Relaxed structures: Zr6MoAg

In Zr6MoAg, one Mo atom in 4 was replaced by W, Re or Pb. All runs used one cell of 32 atoms, in which the atoms and the lattice relaxed.

Zr6MoAg (C2/m), relaxed in PBEsol:
{"group": "C2/m", "cell": {"a": 6.589, "b": 6.59, "c": 8.191, "beta": 113.7}, "sites": [["Ag", "2b", 0, 0.5, 0], ["Mo", "2a", 0, 0, 0], ["Zr", "4i", 0.2449, 0, 0.49], ["Zr", "8j", 0.137, 0.2501, 0.7744]]}

Zr6MoAg (C2/m), relaxed in HSE06:
{"group": "C2/m", "cell": {"a": 6.642, "b": 6.644, "c": 8.349, "beta": 113.44}, "sites": [["Ag", "2b", 0, 0.5, 0], ["Mo", "2a", 0, 0, 0], ["Zr", "4i", 0.2435, 0, 0.4877], ["Zr", "8j", 0.1385, 0.25, 0.7766]]}

W substituting for Mo in Zr6MoAg (C2/m), 1 in 4, relaxed in r2SCAN:
{"group": "C2/m", "cell": {"a": 13.338, "b": 13.342, "c": 8.315, "beta": 113.64}, "sites": [["Ag", "4g", 0, 0.25, 0], ["Ag", "4i", 0.2499, 0, 0.9999], ["Mo", "2b", 0, 0.5, 0], ["Mo", "4e", 0.25, 0.25, 0], ["W", "2a", 0, 0, 0], ["Zr", "4i", 0.1221, 0, 0.488], ["Zr", "4i", 0.1222, 0.5, 0.4884], ["Zr", "8j", 0.0688, 0.125, 0.7757], ["Zr", "8j", 0.0688, 0.375, 0.7758], ["Zr", "8j", 0.1278, 0.25, 0.5113], ["Zr", "8j", 0.1812, 0.1249, 0.2241], ["Zr", "8j", 0.1812, 0.375, 0.2242]]}

W substituting for Mo in Zr6MoAg (C2/m), 1 in 4, relaxed in PBEsol:
{"group": "C2/m", "cell": {"a": 13.184, "b": 13.184, "c": 8.191, "beta": 113.71}, "sites": [["Ag", "4g", 0, 0.2499, 0], ["Ag", "4i", 0.2499, 0, 0.9998], ["Mo", "2b", 0, 0.5, 0], ["Mo", "4e", 0.25, 0.25, 0], ["W", "2a", 0, 0, 0], ["Zr", "4i", 0.1222, 0, 0.4893], ["Zr", "4i", 0.1224, 0.5, 0.4897], ["Zr", "8j", 0.0685, 0.1251, 0.7743], ["Zr", "8j", 0.0685, 0.375, 0.7745], ["Zr", "8j", 0.1276, 0.25, 0.51], ["Zr", "8j", 0.1815, 0.375, 0.2256], ["Zr", "8j", 0.1816, 0.125, 0.2256]]}

W substituting for Mo in Zr6MoAg (C2/m), 1 in 4, relaxed in HSE06:
{"group": "C2/m", "cell": {"a": 13.289, "b": 13.293, "c": 8.349, "beta": 113.46}, "sites": [["Ag", "4g", 0, 0.2499, 0], ["Ag", "4i", 0.2499, 0, 0.9999], ["Mo", "2b", 0, 0.5, 0], ["Mo", "4e", 0.25, 0.25, 0], ["W", "2a", 0, 0, 0], ["Zr", "4i", 0.1219, 0, 0.4869], ["Zr", "4i", 0.1221, 0.5, 0.4876], ["Zr", "8j", 0.0691, 0.125, 0.7764], ["Zr", "8j", 0.0691, 0.375, 0.7766], ["Zr", "8j", 0.1278, 0.25, 0.5121], ["Zr", "8j", 0.1809, 0.3751, 0.2235], ["Zr", "8j", 0.181, 0.125, 0.2234]]}

Re substituting for Mo in Zr6MoAg (C2/m), 1 in 4, relaxed in r2SCAN:
{"group": "C2/m", "cell": {"a": 13.323, "b": 13.326, "c": 8.309, "beta": 113.64}, "sites": [["Ag", "4g", 0, 0.2507, 0], ["Ag", "4i", 0.2491, 0.5, 0.9995], ["Mo", "2b", 0, 0.5, 0], ["Mo", "4e", 0.25, 0.25, 0], ["Re", "2a", 0, 0, 0], ["Zr", "4i", 0.1223, 0, 0.4904], ["Zr", "4i", 0.1228, 0.5, 0.4896], ["Zr", "8j", 0.0683, 0.1239, 0.7776], ["Zr", "8j", 0.0689, 0.3747, 0.7754], ["Zr", "8j", 0.1276, 0.2496, 0.5106], ["Zr", "8j", 0.1797, 0.1239, 0.223], ["Zr", "8j", 0.1813, 0.3749, 0.2241]]}

Re substituting for Mo in Zr6MoAg (C2/m), 1 in 4, relaxed in PBEsol:
{"group": "C2/m", "cell": {"a": 13.173, "b": 13.174, "c": 8.185, "beta": 113.71}, "sites": [["Ag", "4g", 0, 0.2507, 0], ["Ag", "4i", 0.2492, 0.5, 0.9997], ["Mo", "2b", 0, 0.5, 0], ["Mo", "4e", 0.25, 0.25, 0], ["Re", "2a", 0, 0, 0], ["Zr", "4i", 0.1226, 0, 0.4918], ["Zr", "4i", 0.123, 0.5, 0.491], ["Zr", "8j", 0.068, 0.1241, 0.776], ["Zr", "8j", 0.0685, 0.3748, 0.7741], ["Zr", "8j", 0.1274, 0.2497, 0.5092], ["Zr", "8j", 0.1802, 0.124, 0.2244], ["Zr", "8j", 0.1816, 0.3749, 0.2257]]}

Re substituting for Mo in Zr6MoAg (C2/m), 1 in 4, relaxed in HSE06:
{"group": "C2/m", "cell": {"a": 13.276, "b": 13.283, "c": 8.34, "beta": 113.48}, "sites": [["Ag", "4g", 0, 0.2503, 0], ["Ag", "4i", 0.2496, 0.5, 0.9995], ["Mo", "2b", 0, 0.5, 0], ["Mo", "4e", 0.25, 0.25, 0], ["Re", "2a", 0, 0, 0], ["Zr", "4i", 0.1223, 0, 0.4894], ["Zr", "4i", 0.1227, 0.5, 0.4892], ["Zr", "8j", 0.0686, 0.124, 0.778], ["Zr", "8j", 0.0692, 0.3748, 0.7762], ["Zr", "8j", 0.1276, 0.2498, 0.511], ["Zr", "8j", 0.1797, 0.124, 0.2224], ["Zr", "8j", 0.1811, 0.3749, 0.2233]]}

Pb substituting for Mo in Zr6MoAg (C2/m), 1 in 4, relaxed in r2SCAN:
{"group": "C2/m", "cell": {"a": 13.423, "b": 13.396, "c": 8.379, "beta": 113.59}, "sites": [["Ag", "4g", 0, 0.2492, 0], ["Ag", "4i", 0.2489, 0, 0.9958], ["Mo", "2b", 0, 0.5, 0], ["Mo", "4e", 0.25, 0.25, 0], ["Pb", "2a", 0, 0, 0], ["Zr", "4i", 0.1223, 0.5, 0.4914], ["Zr", "4i", 0.1232, 0, 0.4917], ["Zr", "8j", 0.0696, 0.3754, 0.779], ["Zr", "8j", 0.0726, 0.1308, 0.7666], ["Zr", "8j", 0.1263, 0.2507, 0.5051], ["Zr", "8j", 0.1809, 0.3751, 0.2247], ["Zr", "8j", 0.1893, 0.1304, 0.2304]]}

Pb substituting for Mo in Zr6MoAg (C2/m), 1 in 4, relaxed in PBEsol:
{"group": "C2/m", "cell": {"a": 13.313, "b": 13.265, "c": 8.216, "beta": 113.89}, "sites": [["Ag", "4g", 0, 0.2491, 0], ["Ag", "4i", 0.2498, 0, 0.9961], ["Mo", "2b", 0, 0.5, 0], ["Mo", "4e", 0.25, 0.25, 0], ["Pb", "2a", 0, 0, 0], ["Zr", "4i", 0.1218, 0.5, 0.4922], ["Zr", "4i", 0.1238, 0, 0.4905], ["Zr", "8j", 0.069, 0.3752, 0.7768], ["Zr", "8j", 0.0724, 0.1305, 0.7648], ["Zr", "8j", 0.1259, 0.2507, 0.5038], ["Zr", "8j", 0.1813, 0.3752, 0.2273], ["Zr", "8j", 0.1899, 0.1305, 0.2315]]}

Pb substituting for Mo in Zr6MoAg (C2/m), 1 in 4, relaxed in HSE06:
{"group": "C2/m", "cell": {"a": 13.34, "b": 13.343, "c": 8.44, "beta": 113.25}, "sites": [["Ag", "4g", 0, 0.2483, 0], ["Ag", "4i", 0.2471, 0, 0.9957], ["Mo", "2b", 0, 0.5, 0], ["Mo", "4e", 0.25, 0.25, 0], ["Pb", "2a", 0, 0, 0], ["Zr", "4i", 0.123, 0, 0.4927], ["Zr", "4i", 0.1231, 0.5, 0.492], ["Zr", "8j", 0.0701, 0.3755, 0.7808], ["Zr", "8j", 0.0726, 0.1313, 0.7667], ["Zr", "8j", 0.1267, 0.2507, 0.5059], ["Zr", "8j", 0.1807, 0.3751, 0.223], ["Zr", "8j", 0.1891, 0.1307, 0.2304]]}
